Relaxed structures: In4P3As

Films of In4P3As with (11-20) faces were cut to different thicknesses. Each has the bulk's composition, and bare surfaces. The in-plane lattice was held at the bulk's, and all atoms relaxed.

In4P3As (P3m1), relaxed in HSE06:
{"group": "P3m1", "cell": {"a": 4.202, "c": 13.79}, "sites": [["As", "1b", "1/3", "2/3", 0.6866], ["In", "1b", "1/3", "2/3", 0.0017], ["In", "1b", "1/3", "2/3", 0.4949], ["In", "1c", "2/3", "1/3", 0.2484], ["In", "1c", "2/3", "1/3", 0.7554], ["P", "1b", "1/3", "2/3", 0.1877], ["P", "1c", "2/3", "1/3", 0.4344], ["P", "1c", "2/3", "1/3", 0.941]]}

In4P3As (P3m1), relaxed in r2SCAN+D3(BJ)-ATM:
{"group": "P3m1", "cell": {"a": 4.188, "c": 13.761}, "sites": [["As", "1b", "1/3", "2/3", 0.6864], ["In", "1b", "1/3", "2/3", 0.0018], ["In", "1b", "1/3", "2/3", 0.4951], ["In", "1c", "2/3", "1/3", 0.2485], ["In", "1c", "2/3", "1/3", 0.7554], ["P", "1b", "1/3", "2/3", 0.1876], ["P", "1c", "2/3", "1/3", 0.4344], ["P", "1c", "2/3", "1/3", 0.9409]]}

The (11-20) surface of In4P3As (P3m1), 4.2 Å film, relaxed in HSE06:
16
Lattice="13.7897 0 0 0 7.2782 0 0 0 15.0923" pbc="T T F"
As 4.423 1.187 6.146
P 11.33 1.131 6.324
P 0.976 6.122 6.326
P 7.896 6.118 6.329
In 6.798 0.925 7.166
In 13.656 0.902 7.205
In 3.303 6.378 7.212
In 10.224 6.351 7.206
In 3.303 2.739 7.881
In 10.224 2.712 7.886
In 13.656 4.541 7.887
In 6.798 4.564 7.926
P 0.976 2.483 8.766
P 7.896 2.479 8.763
P 11.33 4.77 8.768
As 4.423 4.826 8.946

The (11-20) surface of In4P3As (P3m1), 4.2 Å film, relaxed in PBEsol:
16
Lattice="13.7413 0 0 0 7.2471 0 0 0 15.0923" pbc="T T F"
As 4.41 1.165 6.135
P 11.291 1.113 6.309
P 0.975 6.109 6.311
P 7.871 6.106 6.312
In 6.772 0.932 7.183
In 13.606 0.907 7.222
In 3.289 6.343 7.232
In 10.186 6.315 7.222
In 3.289 2.719 7.86
In 10.186 2.691 7.87
In 13.606 4.53 7.87
In 6.772 4.555 7.909
P 0.975 2.485 8.781
P 7.871 2.482 8.78
P 11.291 4.737 8.784
As 4.41 4.789 8.958

The (11-20) surface of In4P3As (P3m1), 4.2 Å film, relaxed in r2SCAN:
16
Lattice="13.8103 0 0 0 7.2809 0 0 0 15.0923" pbc="T T F"
As 4.431 1.186 6.147
P 11.347 1.13 6.322
P 0.979 6.124 6.323
P 7.908 6.121 6.326
In 6.806 0.928 7.166
In 13.676 0.903 7.206
In 3.308 6.379 7.213
In 10.238 6.351 7.207
In 3.308 2.739 7.88
In 10.238 2.711 7.885
In 13.676 4.544 7.887
In 6.806 4.568 7.926
P 0.979 2.484 8.769
P 7.908 2.481 8.766
P 11.347 4.77 8.771
As 4.431 4.827 8.945

The (11-20) surface of In4P3As (P3m1), 4.2 Å film, relaxed in r2SCAN+D3(BJ)-ATM:
16
Lattice="13.7606 0 0 0 7.2531 0 0 0 15.0923" pbc="T T F"
As 4.413 1.195 6.138
P 11.305 1.135 6.311
P 0.974 6.09 6.312
P 7.878 6.087 6.315
In 6.783 0.922 7.159
In 13.629 0.897 7.2
In 10.202 6.328 7.2
In 3.299 6.359 7.206
In 3.299 2.732 7.887
In 10.202 2.702 7.892
In 6.783 4.549 7.933
In 13.629 4.524 7.893
P 0.974 2.463 8.78
P 7.878 2.46 8.777
P 11.305 4.762 8.781
As 4.413 4.821 8.955

The (11-20) surface of In4P3As (P3m1), 6.3 Å film, relaxed in HSE06:
24
Lattice="13.7897 0 0 0 7.2782 0 0 0 17.1845" pbc="T T F"
As 4.329 1.424 6.188
P 11.232 1.361 6.325
P 0.852 5.919 6.321
P 7.827 5.908 6.322
In 6.774 0.844 6.844
In 3.248 6.431 6.809
In 13.612 0.853 6.866
In 10.208 6.421 6.863
In 3.557 2.341 8.592
P 0.937 2.408 8.592
P 7.877 2.39 8.592
In 10.498 2.378 8.592
In 0.14 4.893 8.592
As 4.422 4.867 8.592
In 7.126 4.883 8.592
P 11.305 4.858 8.592
In 6.774 0.844 10.341
In 13.612 0.853 10.318
In 10.208 6.421 10.322
In 3.248 6.431 10.376
P 11.232 1.361 10.86
P 0.852 5.919 10.863
P 7.827 5.908 10.862
As 4.329 1.424 10.997

The (11-20) surface of In4P3As (P3m1), 6.3 Å film, relaxed in PBEsol:
24
Lattice="13.7413 0 0 0 7.2471 0 0 0 17.1845" pbc="T T F"
As 4.312 1.425 6.186
P 11.19 1.363 6.318
P 0.847 5.886 6.314
P 7.796 5.876 6.315
In 3.234 6.409 6.832
In 6.746 0.836 6.866
In 13.56 0.843 6.888
In 10.167 6.4 6.884
In 3.547 2.31 8.592
P 0.94 2.408 8.592
P 7.858 2.39 8.592
In 10.468 2.353 8.592
As 4.416 4.833 8.592
P 11.273 4.828 8.592
In 0.145 4.889 8.592
In 7.11 4.878 8.592
In 6.746 0.836 10.318
In 13.56 0.843 10.297
In 10.167 6.4 10.3
In 3.234 6.409 10.353
P 11.19 1.363 10.867
P 0.847 5.886 10.87
P 7.796 5.876 10.87
As 4.312 1.425 10.999

The (11-20) surface of In4P3As (P3m1), 6.3 Å film, relaxed in r2SCAN:
24
Lattice="13.8103 0 0 0 7.2809 0 0 0 17.1845" pbc="T T F"
As 4.336 1.423 6.187
P 11.249 1.362 6.32
P 0.854 5.92 6.316
P 7.837 5.91 6.317
In 6.782 0.847 6.844
In 3.253 6.431 6.809
In 13.632 0.854 6.866
In 10.221 6.423 6.863
In 3.564 2.339 8.592
P 0.942 2.412 8.592
P 7.891 2.395 8.592
In 10.514 2.377 8.592
In 0.141 4.898 8.592
As 4.431 4.865 8.592
In 7.135 4.888 8.592
P 11.325 4.857 8.592
In 6.782 0.847 10.341
In 13.632 0.854 10.319
In 10.221 6.423 10.322
In 3.253 6.431 10.376
P 11.249 1.362 10.865
P 0.854 5.92 10.868
P 7.837 5.91 10.867
As 4.336 1.423 10.997

The (11-20) surface of In4P3As (P3m1), 6.3 Å film, relaxed in r2SCAN+D3(BJ)-ATM:
24
Lattice="13.7606 0 0 0 7.2531 0 0 0 17.1845" pbc="T T F"
As 4.317 1.428 6.185
P 11.206 1.366 6.318
P 0.848 5.889 6.314
P 7.807 5.878 6.315
In 6.758 0.842 6.842
In 3.242 6.407 6.807
In 13.584 0.851 6.864
In 10.185 6.398 6.861
In 3.554 2.331 8.592
P 0.94 2.399 8.592
P 7.863 2.381 8.592
In 10.478 2.369 8.592
P 11.286 4.842 8.592
In 0.143 4.878 8.592
As 4.417 4.851 8.592
In 7.112 4.868 8.592
In 6.758 0.842 10.343
In 13.584 0.851 10.32
In 10.185 6.398 10.324
In 3.242 6.407 10.378
P 11.206 1.366 10.867
P 0.848 5.889 10.87
P 7.807 5.878 10.869
As 4.317 1.428 10.999

The (11-20) surface of In4P3As (P3m1), 8.4 Å film, relaxed in HSE06:
32
Lattice="13.7897 0 0 0 7.2782 0 0 0 19.2768" pbc="T T F"
As 4.329 1.369 6.126
P 11.219 1.308 6.319
P 0.844 5.968 6.319
P 7.815 5.961 6.33
In 3.221 6.447 6.917
In 6.732 0.85 6.964
In 13.569 0.845 6.994
In 10.168 6.426 7.003
In 3.488 2.388 8.418
In 10.449 2.41 8.481
In 0.089 4.862 8.486
In 7.057 4.855 8.491
P 0.909 2.419 8.62
P 7.861 2.411 8.617
P 11.287 4.847 8.635
As 4.388 4.86 8.626
P 11.287 1.208 10.642
As 4.388 1.22 10.65
P 0.909 6.058 10.657
P 7.861 6.05 10.66
In 0.089 1.223 10.791
In 7.057 1.216 10.786
In 10.449 6.049 10.796
In 3.488 6.027 10.859
In 10.168 2.787 12.274
In 6.732 4.489 12.313
In 13.569 4.484 12.283
In 3.221 2.807 12.36
P 7.815 2.322 12.947
P 0.844 2.329 12.957
P 11.219 4.947 12.958
As 4.329 5.008 13.151

The (11-20) surface of In4P3As (P3m1), 8.4 Å film, relaxed in PBEsol:
32
Lattice="13.7413 0 0 0 7.2471 0 0 0 19.2768" pbc="T T F"
As 4.314 1.367 6.125
P 11.175 1.307 6.319
P 0.84 5.938 6.322
P 7.783 5.93 6.332
In 6.7 0.839 6.994
In 13.513 0.833 7.025
In 3.205 6.43 6.952
In 10.124 6.407 7.035
In 3.478 2.365 8.421
In 10.417 2.39 8.49
In 7.036 4.845 8.503
In 0.093 4.852 8.496
P 0.91 2.418 8.624
P 7.84 2.409 8.62
As 4.378 4.829 8.635
P 11.254 4.817 8.641
As 4.378 1.206 10.641
P 11.254 1.194 10.636
P 0.91 6.041 10.653
P 7.84 6.033 10.657
In 0.093 1.229 10.781
In 7.036 1.221 10.774
In 10.417 6.014 10.786
In 3.478 5.988 10.856
In 10.124 2.783 12.241
In 3.205 2.806 12.325
In 6.7 4.463 12.283
In 13.513 4.457 12.252
P 7.783 2.307 12.944
P 0.84 2.314 12.955
P 11.175 4.931 12.957
As 4.314 4.99 13.151

The (11-20) surface of In4P3As (P3m1), 8.4 Å film, relaxed in r2SCAN:
32
Lattice="13.8103 0 0 0 7.2809 0 0 0 19.2768" pbc="T T F"
As 4.335 1.369 6.126
P 11.236 1.31 6.314
P 0.847 5.968 6.315
P 7.825 5.962 6.326
In 3.225 6.449 6.918
In 13.588 0.845 6.993
In 6.738 0.85 6.963
In 10.18 6.429 7.003
In 3.494 2.386 8.42
In 10.465 2.409 8.482
In 0.089 4.866 8.487
In 7.065 4.86 8.492
P 0.913 2.423 8.618
P 7.875 2.415 8.614
P 11.306 4.846 8.633
As 4.397 4.859 8.624
P 11.306 1.206 10.644
As 4.397 1.218 10.653
P 0.913 6.063 10.659
P 7.875 6.055 10.662
In 0.089 1.226 10.79
In 7.065 1.22 10.785
In 10.465 6.049 10.795
In 3.494 6.027 10.857
In 10.18 2.789 12.274
In 6.738 4.491 12.313
In 13.588 4.485 12.283
In 3.225 2.808 12.359
P 0.847 2.328 12.962
P 7.825 2.322 12.951
P 11.236 4.95 12.962
As 4.335 5.01 13.151

The (11-20) surface of In4P3As (P3m1), 8.4 Å film, relaxed in r2SCAN+D3(BJ)-ATM:
32
Lattice="13.7606 0 0 0 7.2531 0 0 0 19.2768" pbc="T T F"
As 4.317 1.373 6.125
P 11.192 1.313 6.313
P 0.841 5.938 6.314
P 7.794 5.931 6.324
In 3.214 6.426 6.921
In 6.714 0.845 6.966
In 13.539 0.841 6.996
In 10.143 6.406 7.005
In 3.484 2.379 8.421
In 10.428 2.401 8.483
In 0.09 4.846 8.488
In 7.041 4.839 8.493
P 0.911 2.411 8.622
P 7.847 2.402 8.619
As 4.382 4.844 8.629
P 11.266 4.831 8.637
As 4.382 1.217 10.648
P 11.266 1.204 10.64
P 0.911 6.037 10.655
P 7.847 6.029 10.658
In 0.09 1.22 10.788
In 7.041 1.213 10.783
In 10.428 6.028 10.794
In 3.484 6.006 10.856
In 10.143 2.779 12.272
In 6.714 4.472 12.311
In 13.539 4.467 12.281
In 3.214 2.799 12.356
P 0.841 2.311 12.963
P 7.794 2.304 12.952
P 11.192 4.94 12.963
As 4.317 4.999 13.152

The (11-20) surface of In4P3As (P3m1), 10.5 Å film, relaxed in HSE06:
40
Lattice="13.7897 0 0 0 7.2782 0 0 0 21.369" pbc="T T F"
As 4.306 1.394 6.135
P 11.191 1.33 6.343
P 7.79 5.946 6.344
P 0.811 5.954 6.331
In 6.709 0.842 6.938
In 3.195 6.456 6.855
In 13.544 0.841 6.97
In 10.144 6.435 6.974
In 3.481 2.379 8.458
In 10.436 2.401 8.538
As 4.385 4.848 8.528
In 0.075 4.872 8.529
In 7.051 4.865 8.535
P 0.901 2.431 8.579
P 7.85 2.42 8.58
P 11.277 4.835 8.585
In 0.065 1.218 10.685
As 4.367 1.235 10.685
In 7.029 1.205 10.685
P 11.269 1.224 10.685
P 0.879 6.046 10.685
In 3.452 6.041 10.685
P 7.861 6.042 10.685
In 10.445 6.055 10.685
P 0.901 2.431 12.79
P 7.85 2.42 12.789
In 10.436 2.401 12.831
As 4.385 4.848 12.841
P 11.277 4.835 12.784
In 0.075 4.872 12.84
In 7.051 4.865 12.834
In 3.481 2.379 12.911
In 6.709 0.842 14.431
In 13.544 0.841 14.399
In 10.144 6.435 14.395
In 3.195 6.456 14.514
P 11.191 1.33 15.026
P 7.79 5.946 15.025
P 0.811 5.954 15.038
As 4.306 1.394 15.234

The (11-20) surface of In4P3As (P3m1), 10.5 Å film, relaxed in PBEsol:
40
Lattice="13.7413 0 0 0 7.2471 0 0 0 21.369" pbc="T T F"
As 4.29 1.397 6.143
P 11.146 1.331 6.349
P 0.805 5.922 6.337
P 7.758 5.914 6.35
In 3.177 6.442 6.892
In 6.675 0.829 6.975
In 13.487 0.826 7.008
In 10.099 6.418 7.012
In 3.47 2.357 8.468
In 10.402 2.382 8.549
As 4.375 4.819 8.535
In 0.078 4.86 8.541
In 7.029 4.853 8.549
P 0.902 2.428 8.587
P 7.827 2.417 8.588
P 11.243 4.806 8.593
In 0.069 1.217 10.685
As 4.359 1.225 10.685
In 7.011 1.204 10.685
P 11.235 1.215 10.685
P 0.88 6.026 10.685
In 3.444 6.009 10.685
P 7.842 6.022 10.685
In 10.415 6.024 10.685
P 0.902 2.428 12.782
P 7.827 2.417 12.781
In 10.402 2.382 12.82
As 4.375 4.819 12.834
P 11.243 4.806 12.776
In 0.078 4.86 12.828
In 7.029 4.853 12.82
In 3.47 2.357 12.901
In 6.675 0.829 14.394
In 13.487 0.826 14.361
In 10.099 6.418 14.357
In 3.177 6.442 14.477
P 11.146 1.331 15.02
P 0.805 5.922 15.032
P 7.758 5.914 15.019
As 4.29 1.397 15.226

The (11-20) surface of In4P3As (P3m1), 10.5 Å film, relaxed in r2SCAN:
40
Lattice="13.8103 0 0 0 7.2809 0 0 0 21.369" pbc="T T F"
As 4.312 1.395 6.135
P 11.208 1.332 6.337
P 7.8 5.947 6.338
P 0.813 5.954 6.325
In 6.715 0.841 6.938
In 3.199 6.459 6.857
In 13.563 0.839 6.97
In 10.156 6.44 6.974
In 3.488 2.378 8.459
In 10.451 2.4 8.536
As 4.393 4.848 8.527
In 0.076 4.875 8.528
In 7.059 4.869 8.534
P 0.905 2.434 8.576
P 7.863 2.424 8.577
P 11.296 4.835 8.583
In 0.065 1.22 10.685
As 4.376 1.234 10.685
In 7.038 1.208 10.685
P 11.288 1.224 10.685
In 3.459 6.041 10.685
P 7.874 6.046 10.685
P 0.884 6.05 10.685
In 10.46 6.055 10.685
P 0.905 2.434 12.793
P 7.863 2.424 12.792
In 10.451 2.4 12.833
As 4.393 4.848 12.842
P 11.296 4.835 12.786
In 0.076 4.875 12.841
In 7.059 4.869 12.835
In 3.488 2.378 12.91
In 6.715 0.841 14.431
In 13.563 0.839 14.399
In 10.156 6.44 14.395
In 3.199 6.459 14.512
P 11.208 1.332 15.032
P 7.8 5.947 15.031
P 0.813 5.954 15.044
As 4.312 1.395 15.234

The (11-20) surface of In4P3As (P3m1), 10.5 Å film, relaxed in r2SCAN+D3(BJ)-ATM:
40
Lattice="13.7606 0 0 0 7.2531 0 0 0 21.369" pbc="T T F"
As 4.294 1.399 6.139
P 11.164 1.335 6.341
P 0.807 5.923 6.329
P 7.769 5.915 6.342
In 6.69 0.836 6.944
In 3.187 6.436 6.862
In 13.513 0.835 6.976
In 10.119 6.416 6.98
In 3.477 2.369 8.465
In 10.415 2.392 8.543
As 4.379 4.832 8.533
In 7.035 4.849 8.541
In 0.077 4.856 8.535
P 0.903 2.423 8.583
P 7.835 2.411 8.584
P 11.257 4.819 8.589
In 0.066 1.215 10.685
As 4.362 1.231 10.685
In 7.014 1.202 10.685
P 11.249 1.22 10.685
P 0.881 6.026 10.685
In 3.447 6.019 10.685
P 7.847 6.021 10.685
In 10.424 6.033 10.685
P 0.903 2.423 12.786
P 7.835 2.411 12.785
In 10.415 2.392 12.826
As 4.379 4.832 12.836
In 7.035 4.849 12.828
P 11.257 4.819 12.78
In 0.077 4.856 12.834
In 3.477 2.369 12.904
In 6.69 0.836 14.425
In 13.513 0.835 14.393
In 10.119 6.416 14.389
In 3.187 6.436 14.507
P 11.164 1.335 15.028
P 0.807 5.923 15.04
P 7.769 5.915 15.027
As 4.294 1.399 15.23
